Relaxed structures: Cu3AsS2Se2

In Cu3AsS2Se2, every S atom was replaced by O or Te. Each began in the structure of Cu3AsS2Se2, and the atoms and the lattice relaxed within its symmetry.

Cu3AsS2Se2 (C2), relaxed in r2SCAN+D3(BJ)-ATM (our DFT code):
{"group": "C2", "cell": {"a": 11.953, "b": 5.38, "c": 5.395, "beta": 116.3}, "sites": [["As", "2b", 0, 0.4635, 0.5], ["Cu", "2a", 0, 0.9965, 0], ["Cu", "4c", 0.2499, 0.9786, 0.7217], ["S", "4c", 0.125, 0.226, 0.374], ["Se", "4c", 0.1304, 0.7273, 0.8805]]}

Cu3AsS2Se2 (C2), relaxed in MS1 (VASP):
{"group": "C2", "cell": {"a": 12.032, "b": 5.4, "c": 5.428, "beta": 116.16}, "sites": [["As", "2b", 0, 0.4643, 0.5], ["Cu", "2a", 0, 0.9968, 0], ["Cu", "4c", 0.2494, 0.4784, 0.2746], ["S", "4c", 0.125, 0.2252, 0.3753], ["Se", "4c", 0.1305, 0.7277, 0.8812]]}

Cu3AsS2Se2 (C2), relaxed in HSE03 (our DFT code):
{"group": "C2", "cell": {"a": 12.017, "b": 5.449, "c": 5.464, "beta": 116.37}, "sites": [["As", "2b", 0, 0.4654, 0.5], ["Cu", "2a", 0, 0.9947, 0], ["Cu", "4c", 0.2498, 0.9791, 0.7209], ["S", "4c", 0.1214, 0.234, 0.3793], ["Se", "4c", 0.1288, 0.7188, 0.8712]]}

Cu3AsS2Se2 (C2), relaxed in HSE06 (our DFT code):
{"group": "C2", "cell": {"a": 12.005, "b": 5.445, "c": 5.459, "beta": 116.38}, "sites": [["As", "2b", 0, 0.4655, 0.5], ["Cu", "2a", 0, 0.9946, 0], ["Cu", "4c", 0.2498, 0.979, 0.7209], ["S", "4c", 0.1212, 0.2345, 0.3796], ["Se", "4c", 0.1286, 0.7183, 0.8706]]}

Cu3AsS2Se2 (C2), relaxed in LDA (SIESTA):
{"group": "C2", "cell": {"a": 11.941, "b": 5.371, "c": 5.392, "beta": 116.42}, "sites": [["As", "2b", 0, 0.4606, 0.5], ["Cu", "2a", 0, 0.0021, 0], ["Cu", "4c", 0.2496, 0.9775, 0.7182], ["S", "4c", 0.1284, 0.2185, 0.369], ["Se", "4c", 0.1323, 0.7344, 0.8894]]}

Cu3AsO2Se2 (C2), unstable to distortion according to a learned potential, relaxed in PBEsol (our DFT code):
{"group": "C2", "cell": {"a": 12.545, "b": 5.2, "c": 3.948, "beta": 106.85}, "sites": [["As", "2b", 0, 0.5009, 0.5], ["Cu", "2a", 0, 0.9944, 0], ["Cu", "4c", 0.2255, 0.6393, 0.1181], ["O", "4c", 0.0792, 0.7264, 0.7979], ["Se", "4c", 0.1649, 0.2247, 0.2928]]}

Cu3AsO2Se2 (C2), unstable to distortion according to a learned potential, relaxed in r2SCAN+D3(BJ)-ATM (our DFT code):
{"group": "C2", "cell": {"a": 12.493, "b": 5.404, "c": 3.909, "beta": 106.91}, "sites": [["As", "2b", 0, 0.5148, 0.5], ["Cu", "2a", 0, 0.9901, 0], ["Cu", "4c", 0.2274, 0.6322, 0.127], ["O", "4c", 0.0801, 0.726, 0.8004], ["Se", "4c", 0.1627, 0.2276, 0.2834]]}

Cu3AsTe2Se2 (C2), relaxed in PBEsol (our DFT code):
{"group": "C2", "cell": {"a": 12.681, "b": 5.734, "c": 5.738, "beta": 116.57}, "sites": [["As", "2b", 0, 0.4944, 0.5], ["Cu", "2a", 0, 0.0437, 0], ["Cu", "4c", 0.2499, 0.0263, 0.7242], ["Se", "4c", 0.1312, 0.2613, 0.3655], ["Te", "4c", 0.1324, 0.7815, 0.8879]]}

Cu3AsTe2Se2 (C2), relaxed in r2SCAN+D3(BJ)-ATM (our DFT code):
{"group": "C2", "cell": {"a": 12.73, "b": 5.749, "c": 5.751, "beta": 116.54}, "sites": [["As", "2b", 0, 0.4949, 0.5], ["Cu", "2a", 0, 0.041, 0], ["Cu", "4c", 0.2499, 0.5267, 0.276], ["Se", "4c", 0.1294, 0.2642, 0.3669], ["Te", "4c", 0.1322, 0.7792, 0.8848]]}

Cu3AsTe2Se2 (C2), relaxed in MS1 (VASP):
{"group": "C2", "cell": {"a": 12.742, "b": 5.749, "c": 5.757, "beta": 116.48}, "sites": [["As", "2b", 0, 0.496, 0.5], ["Cu", "2a", 0, 0.0365, 0], ["Cu", "4c", 0.2499, 0.5276, 0.2734], ["Se", "4c", 0.1295, 0.2638, 0.3663], ["Te", "4c", 0.1332, 0.7805, 0.8867]]}

Cu3AsTe2Se2 (C2), relaxed in HSE03 (our DFT code):
{"group": "C2", "cell": {"a": 12.722, "b": 5.812, "c": 5.823, "beta": 116.22}, "sites": [["As", "2b", 0, 0.4979, 0.5], ["Cu", "2a", 0, 0.0333, 0], ["Cu", "4c", 0.2492, 0.5307, 0.28], ["Se", "4c", 0.1242, 0.2721, 0.3712], ["Te", "4c", 0.1336, 0.7697, 0.8759]]}

Cu3AsTe2Se2 (C2), relaxed in HSE06 (our DFT code):
{"group": "C2", "cell": {"a": 12.709, "b": 5.806, "c": 5.814, "beta": 116.2}, "sites": [["As", "2b", 0, 0.4983, 0.5], ["Cu", "2a", 0, 0.0328, 0], ["Cu", "4c", 0.2493, 0.5307, 0.2803], ["Se", "4c", 0.1238, 0.2729, 0.3716], ["Te", "4c", 0.1335, 0.769, 0.8753]]}

Cu3AsTe2Se2 (C2), relaxed in LDA (SIESTA):
{"group": "C2", "cell": {"a": 12.727, "b": 5.742, "c": 5.75, "beta": 116.55}, "sites": [["As", "2b", 0, 0.494, 0.5], ["Cu", "2a", 0, 0.0431, 0], ["Cu", "4c", 0.2497, 0.0271, 0.7247], ["Se", "4c", 0.1319, 0.2601, 0.364], ["Te", "4c", 0.1325, 0.7823, 0.8886]]}
